Relaxed structures: BP

Biaxial strain was applied to BP in the (10-10) plane. Positive strain is tensile. The atoms and the rest of the lattice relaxed, so that the only stress is the imposed one.

BP (P63mc), relaxed in TM (VASP):
{"group": "P6_3mc", "cell": {"a": 3.172, "c": 5.264}, "sites": [["B", "2b", "1/3", "2/3", 0.0001], ["P", "2b", "1/3", "2/3", 0.3741]]}

BP (P63mc), relaxed in r2SCAN0 (VASP):
{"group": "P6_3mc", "cell": {"a": 3.174, "c": 5.267}, "sites": [["B", "2b", "1/3", "2/3", 0], ["P", "2b", "1/3", "2/3", 0.3742]]}

BP (P63mc), relaxed in PBEsol+D3(BJ) (SIESTA):
{"group": "P6_3mc", "cell": {"a": 3.175, "c": 5.267}, "sites": [["B", "2b", "1/3", "2/3", 0.0002], ["P", "2b", "1/3", "2/3", 0.374]]}

BP (P63mc), +0.5% biaxial strain in the (10-10) plane, relaxed in r2SCAN (VASP):
{"group": "Cmc2_1", "cell": {"a": 3.204, "b": 5.517, "c": 5.316}, "sites": [["B", "4a", 0, 0.3331, 0.5001], ["P", "4a", 0, 0.3332, 0.8741]]}

BP (P63mc), +0.5% biaxial strain in the (10-10) plane, relaxed in PBEsol (Quantum ESPRESSO):
{"group": "Cmc2_1", "cell": {"a": 3.195, "b": 5.501, "c": 5.301}, "sites": [["B", "4a", 0, 0.3331, 0.5001], ["P", "4a", 0, 0.3331, 0.8741]]}

BP (P63mc), +0.5% biaxial strain in the (10-10) plane, relaxed in r2SCAN+D3(BJ) (VASP):
{"group": "Cmc2_1", "cell": {"a": 3.19, "b": 5.494, "c": 5.295}, "sites": [["B", "4a", 0, 0.3331, 0.5001], ["P", "4a", 0, 0.3332, 0.8741]]}

BP (P63mc), +0.5% biaxial strain in the (10-10) plane, relaxed in TM (VASP):
{"group": "Cmc2_1", "cell": {"a": 3.188, "b": 5.488, "c": 5.29}, "sites": [["B", "4a", 0, 0.3331, 0.5002], ["P", "4a", 0, 0.3331, 0.874]]}

BP (P63mc), +0.5% biaxial strain in the (10-10) plane, relaxed in r2SCAN0 (VASP):
{"group": "Cmc2_1", "cell": {"a": 3.19, "b": 5.492, "c": 5.293}, "sites": [["B", "4a", 0, 0.3331, 0.9999], ["P", "4a", 0, 0.3332, 0.6259]]}

BP (P63mc), +0.5% biaxial strain in the (10-10) plane, relaxed in PBEsol+D3(BJ) (SIESTA):
{"group": "Cmc2_1", "cell": {"a": 3.191, "b": 5.494, "c": 5.293}, "sites": [["B", "4a", 0, 0.3331, 0.5003], ["P", "4a", 0, 0.3331, 0.8739]]}

BP (P63mc), +1% biaxial strain in the (10-10) plane, relaxed in r2SCAN (VASP):
{"group": "Cmc2_1", "cell": {"a": 3.22, "b": 5.512, "c": 5.343}, "sites": [["B", "4a", 0, 0.333, 0.5001], ["P", "4a", 0, 0.333, 0.8741]]}

BP (P63mc), +1% biaxial strain in the (10-10) plane, relaxed in PBEsol (Quantum ESPRESSO):
{"group": "Cmc2_1", "cell": {"a": 3.211, "b": 5.495, "c": 5.328}, "sites": [["B", "4a", 0, 0.3329, 0.5002], ["P", "4a", 0, 0.333, 0.874]]}

BP (P63mc), +1% biaxial strain in the (10-10) plane, relaxed in r2SCAN+D3(BJ) (VASP):
{"group": "Cmc2_1", "cell": {"a": 3.206, "b": 5.489, "c": 5.321}, "sites": [["B", "4a", 0, 0.3329, 0.5002], ["P", "4a", 0, 0.333, 0.874]]}

BP (P63mc), +1% biaxial strain in the (10-10) plane, relaxed in TM (VASP):
{"group": "Cmc2_1", "cell": {"a": 3.204, "b": 5.482, "c": 5.317}, "sites": [["B", "4a", 0, 0.3329, 0.9997], ["P", "4a", 0, 0.3329, 0.6261]]}

BP (P63mc), +1% biaxial strain in the (10-10) plane, relaxed in r2SCAN0 (VASP):
{"group": "Cmc2_1", "cell": {"a": 3.205, "b": 5.487, "c": 5.319}, "sites": [["B", "4a", 0, 0.3329, 0.5002], ["P", "4a", 0, 0.333, 0.874]]}

BP (P63mc), +1% biaxial strain in the (10-10) plane, relaxed in PBEsol+D3(BJ) (SIESTA):
{"group": "Cmc2_1", "cell": {"a": 3.207, "b": 5.488, "c": 5.319}, "sites": [["B", "4a", 0, 0.3328, 0.9996], ["P", "4a", 0, 0.3329, 0.6262]]}

BP (P63mc), +1.5% biaxial strain in the (10-10) plane, relaxed in r2SCAN (VASP):
{"group": "Cmc2_1", "cell": {"a": 3.236, "b": 5.507, "c": 5.369}, "sites": [["B", "4a", 0, 0.3328, 0.9998], ["P", "4a", 0, 0.3328, 0.626]]}

BP (P63mc), +1.5% biaxial strain in the (10-10) plane, relaxed in PBEsol (Quantum ESPRESSO):
{"group": "Cmc2_1", "cell": {"a": 3.227, "b": 5.49, "c": 5.354}, "sites": [["B", "4a", 0, 0.3327, 0.5003], ["P", "4a", 0, 0.3328, 0.8739]]}

BP (P63mc), +1.5% biaxial strain in the (10-10) plane, relaxed in r2SCAN+D3(BJ) (VASP):
{"group": "Cmc2_1", "cell": {"a": 3.222, "b": 5.485, "c": 5.348}, "sites": [["B", "4a", 0, 0.3328, 0.5002], ["P", "4a", 0, 0.3328, 0.874]]}

BP (P63mc), +1.5% biaxial strain in the (10-10) plane, relaxed in TM (VASP):
{"group": "Cmc2_1", "cell": {"a": 3.22, "b": 5.476, "c": 5.343}, "sites": [["B", "4a", 0, 0.3326, 0.9996], ["P", "4a", 0, 0.3327, 0.6262]]}

BP (P63mc), +1.5% biaxial strain in the (10-10) plane, relaxed in r2SCAN0 (VASP):
{"group": "Cmc2_1", "cell": {"a": 3.221, "b": 5.483, "c": 5.346}, "sites": [["B", "4a", 0, 0.3328, 0.5002], ["P", "4a", 0, 0.3328, 0.874]]}

BP (P63mc), +1.5% biaxial strain in the (10-10) plane, relaxed in PBEsol+D3(BJ) (SIESTA):
{"group": "Cmc2_1", "cell": {"a": 3.223, "b": 5.482, "c": 5.346}, "sites": [["B", "4a", 0, 0.3326, 0.5005], ["P", "4a", 0, 0.3327, 0.8737]]}

BP (P63mc), +1.5% biaxial strain in the (10-10) plane, other dimensions held, relaxed in r2SCAN (VASP):
{"group": "Cmc2_1", "cell": {"a": 3.236, "b": 5.521, "c": 5.369}, "sites": [["B", "4a", 0, 0.3329, 0.9999], ["P", "4a", 0, 0.3329, 0.6259]]}

BP (P63mc), +1.5% biaxial strain in the (10-10) plane, other dimensions held, relaxed in PBEsol (Quantum ESPRESSO):
{"group": "Cmc2_1", "cell": {"a": 3.227, "b": 5.507, "c": 5.354}, "sites": [["B", "4a", 0, 0.3328, 0.5002], ["P", "4a", 0, 0.3329, 0.874]]}

BP (P63mc), +1.5% biaxial strain in the (10-10) plane, other dimensions held, relaxed in r2SCAN+D3(BJ) (VASP):
{"group": "Cmc2_1", "cell": {"a": 3.222, "b": 5.498, "c": 5.348}, "sites": [["B", "4a", 0, 0.3329, 0.5002], ["P", "4a", 0, 0.3329, 0.874]]}

BP (P63mc), +1.5% biaxial strain in the (10-10) plane, other dimensions held, relaxed in TM (VASP):
{"group": "Cmc2_1", "cell": {"a": 3.22, "b": 5.494, "c": 5.343}, "sites": [["B", "4a", 0, 0.3328, 0.9997], ["P", "4a", 0, 0.3328, 0.6261]]}

BP (P63mc), +1.5% biaxial strain in the (10-10) plane, other dimensions held, relaxed in r2SCAN0 (VASP):
{"group": "Cmc2_1", "cell": {"a": 3.221, "b": 5.497, "c": 5.346}, "sites": [["B", "4a", 0, 0.3328, 0.5002], ["P", "4a", 0, 0.3329, 0.874]]}

BP (P63mc), +1.5% biaxial strain in the (10-10) plane, other dimensions held, relaxed in PBEsol+D3(BJ) (SIESTA):
{"group": "Cmc2_1", "cell": {"a": 3.223, "b": 5.499, "c": 5.346}, "sites": [["B", "4a", 0, 0.3327, 0.5004], ["P", "4a", 0, 0.3328, 0.8738]]}
